Relaxed structures: LaHfP2

In LaHfP2, every Hf atom was replaced by Ti, Nb or Ta. Each began in the structure of LaHfP2, and the atoms and the lattice relaxed within its symmetry.

LaHfP2 (R-3m), relaxed in PBEsol (VASP):
{"group": "R-3m", "cell": {"a": 3.876, "c": 19.607}, "sites": [["Hf", "3b", 0, 0, 0.5], ["La", "3a", 0, 0, 0], ["P", "6c", 0, 0, 0.2386]]}

LaHfP2 (R-3m), relaxed in r2SCAN-L (VASP):
{"group": "R-3m", "cell": {"a": 3.918, "c": 19.756}, "sites": [["Hf", "3b", 0, 0, 0.5], ["La", "3a", 0, 0, 0], ["P", "6c", 0, 0, 0.2382]]}

LaHfP2 (R-3m), relaxed in AM05 (SIESTA):
{"group": "R-3m", "cell": {"a": 3.878, "c": 19.62}, "sites": [["Hf", "3b", 0, 0, 0.5], ["La", "3a", 0, 0, 0], ["P", "6c", 0, 0, 0.2384]]}

LaTiP2 (R-3m), relaxed in PBEsol (VASP):
{"group": "R-3m", "cell": {"a": 3.8, "c": 19.083}, "sites": [["La", "3a", 0, 0, 0], ["P", "6c", 0, 0, 0.2343], ["Ti", "3b", 0, 0, 0.5]]}

LaTiP2 (R-3m), relaxed in r2SCAN-L (VASP):
{"group": "R-3m", "cell": {"a": 3.854, "c": 19.239}, "sites": [["La", "3a", 0, 0, 0], ["P", "6c", 0, 0, 0.2346], ["Ti", "3b", 0, 0, 0.5]]}

LaNbP2 (R-3m), unstable to distortion according to a learned potential, relaxed in r2SCAN-L (VASP):
{"group": "R-3m", "cell": {"a": 3.851, "c": 19.363}, "sites": [["La", "3a", 0, 0, 0], ["Nb", "3b", 0, 0, 0.5], ["P", "6c", 0, 0, 0.2362]]}

LaTaP2 (R-3m), unstable to distortion according to a learned potential, relaxed in r2SCAN (VASP):
{"group": "R-3m", "cell": {"a": 3.835, "c": 19.342}, "sites": [["La", "3a", 0, 0, 0], ["P", "6c", 0, 0, 0.2352], ["Ta", "3b", 0, 0, 0.5]]}

LaTaP2 (R-3m), unstable to distortion according to a learned potential, relaxed in r2SCAN-L (VASP):
{"group": "R-3m", "cell": {"a": 3.841, "c": 19.289}, "sites": [["La", "3a", 0, 0, 0], ["P", "6c", 0, 0, 0.2354], ["Ta", "3b", 0, 0, 0.5]]}

LaTaP2 (R-3m), unstable to distortion according to a learned potential, relaxed in AM05 (SIESTA):
{"group": "R-3m", "cell": {"a": 3.793, "c": 19.15}, "sites": [["La", "3a", 0, 0, 0], ["P", "6c", 0, 0, 0.2354], ["Ta", "3b", 0, 0, 0.5]]}

LaNbP2 (R-3m), held on the lattice of LaHfP2, relaxed in PBEsol (VASP):
{"group": "R-3m", "cell": {"a": 3.876, "c": 19.607}, "sites": [["La", "3a", 0, 0, 0], ["Nb", "3b", 0, 0, 0.5], ["P", "6c", 0, 0, 0.2356]]}

LaNbP2 (R-3m), held on the lattice of LaHfP2, relaxed in r2SCAN-L (VASP):
{"group": "R-3m", "cell": {"a": 3.918, "c": 19.762}, "sites": [["La", "3a", 0, 0, 0], ["Nb", "3b", 0, 0, 0.5], ["P", "6c", 0, 0, 0.2359]]}
